Relaxed structures from a DFT study of interstitial Pd in HfO2 (Pca21)

They can include metastable forms and reference structures, such as a clean host or a free molecule. Learned potentials proposed many of the starting structures, and made any amorphous part.

A periodic cell (Hf32O64Pd, charge -4), relaxed in DD-RSH-CAM:
97
Lattice="10.4923 0 0 5.2462 -10.0601 0 5.2462 0 -10.1175" pbc="T T T"
Hf 13.256 -6.525 -9.873
O 9.682 -0.291 -9.266
O 17.32 -10.033 -8.934
O 19.914 -9.863 -8.932
O 11.923 -5.128 -8.879
O 9.264 -4.852 -8.885
O 6.713 -0.114 -8.866
O 11.542 -7.569 -8.807
O 17.134 -5.28 -8.827
O 14.49 -4.917 -8.824
Pd 14.859 -8.236 -8.44
O 11.236 -2.804 -8.358
O 5.94 -2.898 -8.314
O 8.549 -2.205 -8.314
O 13.839 -2.147 -8.321
O 8.668 -7.223 -8.23
Hf 18.283 -8.913 -7.555
Hf 7.735 -3.904 -7.613
Hf 12.949 -3.865 -7.612
Hf 5.131 -1.172 -7.633
Hf 10.36 -1.177 -7.618
Hf 10.437 -6.328 -7.465
Hf 12.587 -8.653 -7.34
Hf 15.491 -6.076 -7.348
O 16.573 -7.876 -7.243
O 13.365 -6.747 -7.071
O 9.126 -9.909 -6.398
O 14.344 -9.848 -6.448
O 9.11 -4.832 -6.352
O 11.786 -0.247 -6.39
O 6.54 -5.188 -6.276
O 11.679 -5.11 -6.299
O 14.414 -4.62 -6.263
O 6.488 -0.246 -6.324
O 7.185 -2.847 -5.803
O 12.386 -2.837 -5.807
O 9.775 -2.156 -5.799
O 4.584 -2.112 -5.77
O 9.889 -7.007 -5.516
O 7.458 -8.092 -5.297
O 15.192 -6.946 -5.342
Hf 15.988 -8.803 -5.176
Hf 10.647 -8.846 -5.078
O 12.566 -8.13 -5.113
Hf 10.637 -3.829 -5.059
Hf 13.283 -1.176 -5.122
Hf 8.049 -1.123 -5.122
Hf 8.055 -6.162 -5.006
Hf 13.292 -6.195 -5.041
Hf 5.453 -3.806 -5.035
O 9.234 -9.896 -3.9
O 14.513 -9.846 -3.904
O 6.593 -0.25 -3.852
O 11.826 -0.241 -3.882
O 6.649 -5.205 -3.778
O 11.87 -5.204 -3.793
O 9.227 -4.771 -3.813
O 14.498 -4.787 -3.773
O 5.966 -2.859 -3.269
O 3.294 -2.188 -3.328
O 8.563 -2.145 -3.262
O 5.851 -7.965 -3.216
O 8.542 -7.087 -3.197
O 11.184 -2.865 -3.241
O 13.734 -7.083 -3.079
O 11.057 -8.007 -2.984
Hf 12.935 -8.868 -2.69
Hf 7.67 -8.85 -2.743
Hf 5.055 -6.204 -2.557
Hf 5.046 -1.201 -2.632
Hf 10.297 -1.153 -2.593
Hf 10.268 -6.146 -2.534
Hf 7.694 -3.854 -2.462
Hf 12.944 -3.861 -2.514
O 9.039 -9.89 -1.456
O 14.334 -9.844 -1.368
O 6.519 -0.298 -1.389
O 11.702 -5.226 -1.251
O 6.341 -5.11 -1.33
O 3.784 -4.884 -1.27
O 9.123 -4.764 -1.276
O 1.242 -0.219 -1.341
O 7.167 -7.878 -0.986
O 9.718 -7.136 -0.861
O 4.476 -2.275 -0.901
O 12.411 -7.904 -0.672
O 4.538 -7.208 -0.731
O 1.902 -2.89 -0.702
O 7.176 -2.824 -0.7
O 9.812 -2.141 -0.725
Hf 10.617 -8.901 -0.439
Hf 5.505 -8.887 -0.139
Hf 13.31 -6.214 -0.001
Hf 5.4 -3.871 -0.009
Hf 10.622 -3.9 -0.003
Hf 2.813 -1.181 -0.022
Hf 8.067 -1.117 -0.04

A periodic cell (Hf32O64Pd, charge -1, atomic moments summing to 0.9 μB), relaxed in r2SCAN:
97
Lattice="10.4923 0 0 5.2462 -10.0601 0 5.2462 0 -10.1175" pbc="T T T"
Hf 8.046 -1.174 -10.111
Hf 13.256 -1.165 -10.105
O 17.167 -5.14 -8.953
O 14.455 -4.723 -8.959
O 14.512 -9.886 -8.906
O 19.735 -9.855 -8.865
O 11.864 -5.219 -8.902
O 9.261 -4.852 -8.882
O 6.609 -0.241 -8.85
O 11.868 -0.152 -8.832
O 16.533 -7.713 -8.526
O 13.75 -7.11 -8.393
O 8.581 -2.213 -8.371
O 11.117 -7.903 -8.294
O 8.539 -7.191 -8.273
O 5.906 -2.875 -8.317
O 11.17 -2.864 -8.311
O 13.76 -2.149 -8.296
Hf 15.595 -5.976 -7.787
Hf 12.803 -8.882 -7.596
Hf 18.146 -8.884 -7.561
Hf 10.299 -6.188 -7.615
Hf 12.892 -3.866 -7.606
Hf 7.705 -3.84 -7.634
Hf 5.026 -1.183 -7.597
Hf 10.29 -1.17 -7.537
Pd 15.155 -8.276 -6.888
O 8.798 -0.121 -6.477
O 6.46 -5.236 -6.402
O 11.695 -5.222 -6.377
O 14.353 -4.929 -6.378
O 9.072 -4.828 -6.363
O 9.022 -9.872 -6.331
O 6.31 -0.153 -6.323
O 11.701 -0.265 -6.245
O 9.797 -7.171 -5.778
O 7.129 -2.873 -5.829
O 12.426 -2.902 -5.774
O 4.512 -2.205 -5.787
O 9.779 -2.23 -5.756
O 7.217 -7.891 -5.717
O 12.417 -7.903 -5.713
Hf 8.049 -6.161 -5.083
Hf 5.398 -3.902 -5.088
Hf 10.677 -3.888 -5.084
Hf 13.268 -1.187 -5.061
Hf 10.611 -8.875 -5.045
Hf 13.353 -6.246 -4.994
Hf 7.979 -1.24 -5.033
Hf 16.073 -8.771 -4.712
O 15.298 -6.85 -4.672
O 9.285 -9.881 -3.8
O 14.53 -9.856 -3.826
O 6.673 -5.177 -3.835
O 11.896 -5.24 -3.84
O 9.278 -4.84 -3.833
O 14.441 -4.678 -3.789
O 6.639 -0.2 -3.803
O 11.97 -0.176 -3.707
O 8.539 -7.189 -3.265
O 11.186 -2.857 -3.257
O 5.962 -2.844 -3.305
O 11.136 -7.928 -3.226
O 8.579 -2.171 -3.222
O 3.301 -2.138 -3.219
O 13.625 -7.1 -2.988
O 5.988 -7.976 -2.844
Hf 5 -6.203 -2.601
Hf 10.315 -6.199 -2.566
Hf 5.063 -1.205 -2.554
Hf 12.907 -8.902 -2.526
Hf 7.683 -3.857 -2.536
Hf 12.93 -3.854 -2.547
Hf 10.321 -1.172 -2.526
Hf 7.786 -8.88 -2.421
O 9.121 -9.905 -1.262
O 14.321 -9.868 -1.282
O 6.44 -5.231 -1.321
O 11.687 -5.229 -1.308
O 3.818 -4.849 -1.28
O 9.088 -4.829 -1.323
O 6.457 -0.22 -1.268
O 1.226 -0.228 -1.236
O 9.762 -7.213 -0.791
O 4.533 -2.199 -0.755
O 12.405 -7.942 -0.728
O 4.551 -7.188 -0.655
O 1.907 -2.853 -0.732
O 7.152 -2.866 -0.723
O 9.762 -2.136 -0.722
O 7.22 -7.965 -0.58
Hf 10.668 -3.809 -0.083
Hf 5.405 -8.897 -0.023
Hf 10.656 -8.888 -0.032
Hf 13.29 -6.254 -0.039
Hf 8.01 -6.197 -0.044
Hf 5.391 -3.881 -0.027

A periodic cell (Hf32O64Pd, charge -3, atomic moments summing to 0.8 μB), relaxed in r2SCAN:
97
Lattice="10.4923 0 0 5.2462 -10.0601 0 5.2462 0 -10.1175" pbc="T T T"
Hf 8.053 -1.164 -10.115
Hf 18.415 -6.381 -10.013
O 14.539 -9.862 -8.954
O 14.475 -4.735 -8.961
O 19.791 -9.901 -8.94
O 16.697 -7.461 -8.896
O 11.882 -5.218 -8.909
O 17.197 -5.031 -8.927
O 9.278 -4.876 -8.858
O 6.652 -0.21 -8.853
O 11.89 -0.122 -8.858
O 13.784 -7.115 -8.46
O 8.619 -2.22 -8.407
O 11.128 -7.893 -8.296
O 11.192 -2.858 -8.31
O 5.928 -2.818 -8.32
O 13.773 -2.153 -8.314
O 8.534 -7.187 -8.144
Hf 15.621 -6.024 -7.774
Hf 12.827 -8.844 -7.571
Hf 10.317 -6.189 -7.6
Hf 12.913 -3.865 -7.616
Hf 7.738 -3.815 -7.626
Hf 5.026 -1.145 -7.614
Hf 17.974 -8.833 -7.455
Hf 10.322 -1.119 -7.537
Pd 15.245 -8.332 -6.957
O 8.746 -0.193 -6.547
O 9.011 -9.868 -6.364
O 6.506 -5.272 -6.392
O 11.736 -5.239 -6.391
O 14.402 -4.902 -6.384
O 9.108 -4.805 -6.353
O 6.297 -0.148 -6.338
O 11.764 -0.396 -6.212
O 7.132 -2.893 -5.823
O 12.467 -2.945 -5.763
O 4.533 -2.208 -5.779
O 12.398 -7.929 -5.695
O 9.834 -7.131 -5.74
O 9.794 -2.24 -5.748
O 7.325 -7.947 -5.528
Hf 10.585 -8.881 -5.076
Hf 8.072 -6.136 -5.064
Hf 5.406 -3.933 -5.082
Hf 10.717 -3.899 -5.092
Hf 7.984 -1.258 -5.055
Hf 13.291 -1.197 -5.061
Hf 13.45 -6.295 -5.032
Hf 16.077 -8.706 -4.721
O 15.411 -6.759 -4.608
O 14.531 -9.872 -3.892
O 9.274 -9.889 -3.815
O 11.917 -5.266 -3.842
O 6.714 -5.139 -3.815
O 9.304 -4.835 -3.834
O 14.45 -4.675 -3.767
O 6.619 -0.236 -3.842
O 11.959 -0.165 -3.704
O 11.118 -7.958 -3.253
O 11.194 -2.869 -3.259
O 5.963 -2.846 -3.3
O 8.526 -7.158 -3.236
O 3.296 -2.156 -3.206
O 8.584 -2.168 -3.228
O 13.65 -7.159 -3.073
O 5.939 -7.997 -2.764
Hf 12.912 -8.942 -2.608
Hf 4.973 -6.203 -2.55
Hf 10.335 -6.213 -2.587
Hf 5.051 -1.216 -2.568
Hf 10.341 -1.163 -2.558
Hf 12.934 -3.891 -2.529
Hf 7.694 -3.838 -2.517
Hf 7.773 -8.862 -2.429
O 9.111 -9.917 -1.295
O 14.329 -9.882 -1.345
O 6.417 -5.223 -1.312
O 11.652 -5.244 -1.282
O 9.089 -4.83 -1.329
O 6.461 -0.252 -1.299
O 3.773 -4.889 -1.25
O 1.231 -0.241 -1.238
O 12.434 -7.986 -0.881
O 9.733 -7.252 -0.866
O 4.539 -2.212 -0.769
O 9.768 -2.144 -0.75
O 7.158 -2.872 -0.711
O 1.907 -2.845 -0.743
O 7.222 -7.959 -0.581
O 4.492 -7.198 -0.589
Hf 10.683 -8.884 -0.092
Hf 8.027 -6.19 -0.069
Hf 10.678 -3.798 -0.065
Hf 5.409 -8.902 -0.042
Hf 5.372 -3.889 -0.005
Hf 8.028 -1.147 -0.003
